Crystal record: Na2CaGeCl6 (R3)

The starting structure is a calculated one from the Alexandria database (agm004947425).

How was it computed?
Our DFT code relaxed the cell in r2SCAN, with our DFT code's soft PAW datasets, plane waves to 500 eV, Gaussian smearing of 0.02 eV. That geometry also served for the hybrid HSE06 (VASP). A copy was also relaxed with PBEsol (our DFT code) and the machine-learned potential PET-OMAD-S.

Computing times, on virtual CPUs of a shared AMD EPYC server
Method | k-points | One run
r2SCAN (our DFT code) | 4×4×4 | 42 s on 1 CPU
PBEsol (our DFT code) | 4×4×4 | 29 s on 1 CPU
r2SCAN (our DFT code, second run) | 4×4×4 | 24 s on 1 CPU
DD-PBE0 (VASP) | 2×2×2 | not given
HSE06 (VASP) | 2×2×2 | not given
HSE06+BSE (VASP) | 5×5×5 | not given
PET-OMAD-S | n/a | under 1 s on 1 CPU
One run is the wall time to compute the 10-atom cell from scratch, at fixed geometry with those k-points, plus any analysis of its bands, orbitals and charges, which differs between methods. One run of DD-PBE0 (VASP) leaves out the run for its permittivity. The time of a method with +BSE in its name includes its semilocal bands and screening, but not the run whose gap it borrows.

Where are the atoms?
Trigonal, R3 (No. 146, hexagonal axes), with a = 6.927 Å, c = 18.548 Å
Na 3a (0, 0, 0.0011), 3a (0, 0, 0.4998)
Cl 9b (0.3165, 0.0192, 0.1045), 9b (0.3195, 0.3587, 0.2728)
Ca 3a (0, 0, 0.2000)
Ge 3a (0, 0, 0.6981)

Na has 6 Cl at 2.75 to 2.87 Å; Ca has 6 Cl at 2.72 to 2.77 Å; Ge has 6 Cl at 2.68 to 2.69 Å.

What is known of its stability?
At 0 K, r2SCAN finds no imaginary vibration at the zone centre.

What does the calculation predict?
Band gap (eV): r2SCAN gives 4.39, HSE06 gives 5.08, PBEsol gives 3.94
Formation energy (eV/atom): r2SCAN gives −1.898, PBEsol gives −1.722, PET-OMAD-S gives −1.701
Volume per atom (Å³): r2SCAN gives 25.69, PBEsol gives 25.29, PET-OMAD-S gives 25.37
Mean static permittivity: r2SCAN gives 14.5, PBEsol gives 11.8
Bulk modulus (GPa): PBEsol gives 29, PET-OMAD-S gives 28
Harmonic-mean electron mass (m_e): r2SCAN gives 1.569, PBEsol gives 1.323

In r2SCAN the gap is indirect; the valence edge is mainly Cl p and Ge s. mBEEF in the program VASP has no result, as its relaxation didn't settle in 14 steps. Excitons were added by the Bethe-Salpeter equation (HSE06+BSE, in VASP), on PBEsol bands moved rigidly to the gap of HSE06. In tests, such excitons' binding energies lay up to 35% above those of published calculations. The ions are held still. In a polar crystal their screening weakens the real binding, at times severalfold if it is well under 1 eV. The equation's k-mesh and limited bands can put its refractive index 5% off, or 10% near the absorption edge. HSE06's gap is often 1 to 3 eV too narrow in a wide-gap crystal, and about 1 eV in a thin film, which puts the excitons too low by as much, and an index up to 15% too high. In HSE06+BSE, the lowest direct exciton's binding energy is 0.88 eV, the lowest bright exciton's energy is 4.24 eV and the mean refractive index at 589 nm is 2.01. The binding energy counts from the smallest direct gap, and that exciton is bright.